Ag2PdSn (F-43m)

Ag2PdSn was modelled from Cu2NiSn (F-43m; itself made from Cu3Sn by substitution) by replacing Cu by Ag, then replacing Ni by Pd.

The geometry is from PBEsol (VASP, 450 eV cutoff) under symmetry constraints. Values from the machine-learned potential MACE-MPA-0 follow a separate relaxation.

Computing times, on virtual CPUs of a shared server
Method | k-points | One run
PBEsol (VASP) | 11×11×11 | 28 s on 1 CPU
MACE-MPA-0 | n/a | under 1 s on 1 CPU
One run is the wall time to compute the 4-atom cell from scratch, at fixed geometry with those k-points, plus any analysis of its bands, orbitals and charges, which differs between methods.

A machine-learned potential finds that this structure, once disturbed, distorts and gains at least 12 meV per atom. The Fermi velocity is from interpolated bands, which at times puts it 10 to 20% too low. The density of states is a broadened average over interpolated bands, and can be 20% or more from the value at the Fermi level itself.

The crystal is cubic (F-43m). Its primitive cell in JSON:
{"lattice_angstrom": [[3.25, -2.2981, -2.2981], [0.0, 0.0, -4.5962], [3.25, 2.2981, -2.2981]], "species": ["Pd", "Ag", "Ag", "Sn"], "fractional": [[0.75, 0.75, 0.75], [0.5, 0.5, 0.5], [0.25, 0.25, 0.25], [0.0, 0.0, 0.0]]}

Formation energy (eV/atom): PBEsol gives −0.201, MACE-MPA-0 gives −0.182
Volume per atom (Å³): PBEsol gives 17.16, MACE-MPA-0 gives 18.26
Bulk modulus (GPa): MACE-MPA-0 gives 88
Density of states at E_F (states/eV per atom): PBEsol gives 0.33
Mean Fermi velocity (10⁵ m/s): PBEsol gives 10.1

It has no band gap in PBEsol.

At 0 K, MACE-MPA-0 finds no imaginary vibration in a supercell of 32 atoms.